Computed properties of Sc3In3TiSe8 (R-3m)

The starting structure is a calculated one from the Alexandria database (agm004681367).

Structure relaxed by r2SCAN in our DFT code. Relaxed separately: PBEsol (our DFT code) and the machine-learned potential PET-OMat-S.

Computing times, on virtual CPUs of a shared AMD EPYC server
Method | k-points | One run
r2SCAN (our DFT code) | 5×5×5 | 1.7 min on 1 CPU
r2SCAN (VASP) | 5×5×5 | not given
PBEsol (our DFT code) | 5×5×5 | 72 s on 1 CPU
r2SCAN+D3(BJ)-ATM (our DFT code) | 5×5×5 | 62 s on 1 CPU
r2SCAN-L (VASP) | 5×5×5 | not given
HSE06 (our DFT code) | 2×2×2 | 44 s on 2 CPUs
HSE06 (VASP) | 2×2×2 | not given
PET-OMat-S | n/a | under 1 s on 1 CPU
One run is the wall time to compute the 15-atom cell from scratch, at fixed geometry with those k-points, plus any analysis of its bands, orbitals and charges, which differs between methods. Semilocal runs correct the energies, forces and stresses of HSE06 (our DFT code) and HSE06 (VASP) for a coarse k-mesh, and a single run's time leaves them out.

data_Sc3In3TiSe8
_symmetry_space_group_name_H-M 'R-3m'
_symmetry_Int_Tables_number 166
_cell_length_a 7.692
_cell_length_b 7.692
_cell_length_c 22.765
_cell_angle_alpha 90
_cell_angle_beta 90
_cell_angle_gamma 120
loop_
_atom_site_label
_atom_site_fract_x
_atom_site_fract_y
_atom_site_fract_z
Sc1 0 0.5 0.5
Ti1 0 0 0.5
Se1 0 0 0.2338
Se2 0.1731 0.3462 0.1007
In1 0 0.5 0

Sc has 6 Se at 2.70 to 2.72 Å; Ti has 6 Se at 2.61 Å; In has 6 Se at 3.16 to 3.17 Å.

At 0 K, PBEsol finds no imaginary vibration at the zone centre.

Property | Method and value
Formation energy (eV/atom) | r2SCAN gives −1.353, PBEsol gives −1.171, PET-OMat-S gives −1.173
Bulk modulus (GPa) | PBEsol gives 41, PET-OMat-S gives 35
Shear modulus (GPa) | PBEsol gives 29, PET-OMat-S gives 23